Cubic FeCoCuPb from first principles

This crystal was modelled from MnCoCuPb (F-43m; itself made from Ni2MnIn by substitution) by replacing Mn by Fe.

How was it computed?
We optimised the atoms and lattice with plane-wave PBE in GPAW, keeping the symmetry. For comparison we relaxed it with the machine-learned potential MACE-MPA-0 and PBEsol (VASP).

Computing times, on virtual CPUs of a shared server
Method | k-points | One run
PBE (GPAW) | 10×10×10 | 86 s on 4 CPUs
PBEsol (VASP) | 10×10×10 | not given
MACE-MPA-0 | n/a | under 1 s on 1 CPU
One run is the wall time to compute the 4-atom cell from scratch, at fixed geometry with those k-points, plus any analysis of its bands, orbitals and charges, which differs between methods.

A machine-learned potential finds that this structure, once disturbed, distorts and gains at least 68 meV per atom. The density of states is a broadened average over interpolated bands, and can be 20% or more from the value at the Fermi level itself. The orbitals' densities at the program's own Fermi level add up to more than the PBE density of states. Two such values in three are over 10% too low, and some by half. The Fermi velocity is from interpolated bands, which at times puts it 10 to 20% too low. The spins were started parallel, and another order may lie lower.

Where are the atoms?
data_FeCoCuPb
_symmetry_space_group_name_H-M 'F-43m'
_symmetry_Int_Tables_number 216
_cell_length_a 6.181
_cell_length_b 6.181
_cell_length_c 6.181
_cell_angle_alpha 90
_cell_angle_beta 90
_cell_angle_gamma 90
loop_
_atom_site_label
_atom_site_fract_x
_atom_site_fract_y
_atom_site_fract_z
Fe1 0 0 0.5
Co1 0.25 0.25 0.25
Cu1 0.25 0.25 0.75
Pb1 0 0 0

What is known of its stability?
At 0 K, MACE-MPA-0 finds it unstable against strain. In PBE it is unstable against its elements.

What does the calculation predict?
Property | PBE | MACE-MPA-0 | PBEsol
Formation energy (eV/atom) | 0.393 | 0.433 | 0.399
Spin moment per atom (μB) | 1.00 | n/a | 1.01
Volume per atom (Å³) | 14.76 | 14.70 | 14.03
Density of states at E_F (states/eV per atom) | 0.40 | n/a | 0.45
Mean Fermi velocity (10⁵ m/s) | 4.4 | n/a | 4.1

It has no band gap in PBE, and the states at the Fermi level are mainly Co d and Fe d. Local-orbital PBE in the program CP2K has no result, as it didn't converge within the allowed steps.